Hexagonal CaTiGa4 from first principles

CaTiGa4 was derived from SrTiGa4 (P6/mmm; itself made from YGa2 by substitution) by replacing Sr by Ca.

The geometry is from PBEsol (GPAW, 550 eV cutoff) under symmetry constraints. Values from the machine-learned potential PET-OMat-S follow a separate relaxation.

Computing times, on virtual CPUs of a shared Intel Xeon (Granite Rapids) server
Method | k-points | One run
PBEsol (GPAW) | 10×10×5 | 56 s on 2 CPUs
r2SCAN (our DFT code) | 10×10×5 | not given
PET-OMat-S | n/a | under 1 s on 1 CPU
One run is the wall time to compute the 6-atom cell from scratch, at fixed geometry with those k-points, plus any analysis of its bands, orbitals and charges, which differs between methods.

The cell's proportions changed by 23% as it relaxed. A machine-learned potential finds that this structure, once disturbed, distorts and gains at least 25 meV per atom. The density of states is a broadened average over interpolated bands, and can be 20% or more from the value at the Fermi level itself.

Formation energy (eV/atom): PBEsol gives −0.345, PET-OMat-S gives −0.312
Volume per atom (Å³): PBEsol gives 18.09, PET-OMat-S gives 18.90
Bulk modulus (GPa): PET-OMat-S gives 60
Density of states at E_F (states/eV per atom): PBEsol gives 0.65

It has no band gap in PBEsol, and the states at the Fermi level are mainly Ti d.

At 0 K, PET-OMat-S finds it unstable, with imaginary vibration at the zone centre (down to 40i cm⁻¹).

data_CaTiGa4
_symmetry_space_group_name_H-M 'P6/mmm'
_symmetry_Int_Tables_number 191
_cell_length_a 4.289
_cell_length_b 4.289
_cell_length_c 6.811
_cell_angle_alpha 90
_cell_angle_beta 90
_cell_angle_gamma 120
loop_
_atom_site_label
_atom_site_fract_x
_atom_site_fract_y
_atom_site_fract_z
Ti1 0 0 0
Ga1 0.3333 0.6667 0.2228
Ca1 0 0 0.5